Relaxed structures: SrZn2

The outermost plane of Sr on both faces of a (10-11) film of SrZn2 was replaced by Ca, Ba or Eu. The film has 15 atoms in its cell. They relaxed, at the in-plane lattice that an earlier step gave it.

A (10-11) film of SrZn2, about 14 Å thick, relaxed in PBEsol:
15
Lattice="4.4628 0 0 -2.2314 5.703 0 0 0 25.3281" pbc="T T F"
Sr 2.231 1.81 6.778
Zn 0 4.079 7.339
Zn 2.231 5.191 7.797
Zn 0 2.062 9.059
Zn 2.231 3.089 9.893
Sr 0 5.508 10.093
Zn 2.231 4.533 12.099
Sr 0 2.113 12.664
Zn 0 5.395 13.229
Sr 2.231 4.42 15.235
Zn 2.231 1.136 15.435
Zn 0 2.163 16.269
Zn 0 4.737 17.531
Zn 0 0.146 17.989
Sr 2.231 2.415 18.55

A (10-11) film of SrZn2, about 14 Å thick, relaxed in r2SCAN:
15
Lattice="4.4628 0 0 -2.2314 5.703 0 0 0 25.3281" pbc="T T F"
Sr 2.231 1.846 6.593
Zn 0 4.131 7.139
Zn 2.231 5.207 7.594
Zn 0 2.11 8.931
Zn 2.231 3.052 9.874
Sr 0 5.477 9.99
Zn 2.231 4.527 12.109
Sr 0 2.113 12.664
Zn 0 5.401 13.22
Sr 2.231 4.451 15.338
Zn 2.231 1.173 15.454
Zn 0 2.115 16.397
Zn 0 4.721 17.734
Zn 0 0.094 18.19
Sr 2.231 2.38 18.736

A (10-11) film of SrZn2, about 14 Å thick, with Ca for the outermost Sr, relaxed in PBEsol:
15
Lattice="4.4628 0 0 -2.2314 5.703 0 0 0 24.774" pbc="T T F"
Ca 2.231 1.873 6.769
Zn 0 4.074 7.069
Zn 2.231 5.258 7.496
Zn 0 2.036 8.795
Zn 2.231 3.03 9.678
Sr 0 5.453 9.812
Zn 2.231 4.528 11.83
Sr 0 2.113 12.387
Zn 0 5.4 12.944
Sr 2.231 4.475 14.962
Zn 2.231 1.195 15.096
Zn 0 2.189 15.979
Zn 0 4.67 17.278
Zn 0 0.151 17.705
Ca 2.231 2.352 18.005

A (10-11) film of SrZn2, about 14 Å thick, with Ca for the outermost Sr, relaxed in r2SCAN:
15
Lattice="4.4628 0 0 -2.2314 5.703 0 0 0 24.774" pbc="T T F"
Ca 2.231 2.053 6.618
Zn 0 4.258 6.819
Zn 2.231 5.412 7.25
Zn 0 2.125 8.671
Zn 2.231 2.999 9.684
Sr 0 5.429 9.686
Zn 2.231 4.526 11.844
Sr 0 2.113 12.387
Zn 0 5.402 12.93
Zn 2.231 1.226 15.09
Sr 2.231 4.499 15.088
Zn 0 2.1 16.103
Zn 0 4.516 17.524
Zn 2.231 5.67 17.955
Ca 2.231 2.173 18.156

A (10-11) film of SrZn2, about 14 Å thick, with Ba for the outermost Sr, relaxed in PBEsol:
15
Lattice="4.4628 0 0 -2.2314 5.703 0 0 0 24.774" pbc="T T F"
Ba 2.231 1.791 6.257
Zn 0 4.086 7.054
Zn 2.231 5.171 7.515
Zn 0 2.088 8.763
Zn 2.231 3.117 9.59
Sr 0 5.54 9.8
Zn 2.231 4.532 11.812
Sr 0 2.113 12.387
Zn 0 5.396 12.962
Sr 2.231 4.389 14.974
Zn 2.231 1.108 15.184
Zn 0 2.137 16.011
Zn 0 4.757 17.259
Zn 0 0.139 17.72
Ba 2.231 2.434 18.517

A (10-11) film of SrZn2, about 14 Å thick, with Ba for the outermost Sr, relaxed in r2SCAN:
15
Lattice="4.4628 0 0 -2.2314 5.703 0 0 0 24.774" pbc="T T F"
Ba 2.231 1.709 6.018
Zn 0 4.047 6.87
Zn 2.231 5.083 7.352
Zn 0 2.12 8.638
Zn 2.231 3.101 9.562
Sr 0 5.526 9.71
Zn 2.231 4.532 11.821
Sr 0 2.113 12.387
Zn 0 5.397 12.953
Sr 2.231 4.402 15.064
Zn 2.231 1.124 15.212
Zn 0 2.105 16.136
Zn 0 4.845 17.422
Zn 0 0.178 17.904
Ba 2.231 2.516 18.756

A (10-11) film of SrZn2, about 14 Å thick, with Eu for the outermost Sr, spin-polarized, relaxed in PBEsol:
15
Lattice="4.4628 0 0 -2.2314 5.703 0 0 0 24.774" pbc="T T F"
Eu 2.231 1.997 6.677
Zn 0 4.207 6.976
Zn 2.231 5.35 7.422
Zn 0 2.127 8.768
Zn 2.231 3.063 9.669
Sr 0 5.482 9.765
Zn 2.231 4.525 11.833
Sr 0 2.113 12.387
Zn 0 5.403 12.941
Sr 2.231 4.446 15.009
Zn 2.231 1.162 15.105
Zn 0 2.098 16.006
Zn 0 4.578 17.352
Zn 0 0.018 17.798
Eu 2.231 2.228 18.097

A (10-11) film of SrZn2, about 14 Å thick, with Eu for the outermost Sr, spin-polarized, relaxed in r2SCAN:
15
Lattice="4.4628 0 0 -2.2314 5.703 0 0 0 24.774" pbc="T T F"
Eu 2.231 2.041 6.5
Zn 0 4.286 6.796
Zn 2.231 5.386 7.267
Zn 0 2.165 8.675
Zn 2.231 3.044 9.639
Sr 0 5.464 9.683
Zn 2.231 4.52 11.838
Sr 0 2.113 12.387
Zn 0 5.408 12.936
Zn 2.231 1.182 15.135
Sr 2.231 4.464 15.091
Zn 0 2.06 16.099
Zn 0 4.542 17.507
Zn 2.231 5.642 17.978
Eu 2.231 2.184 18.274
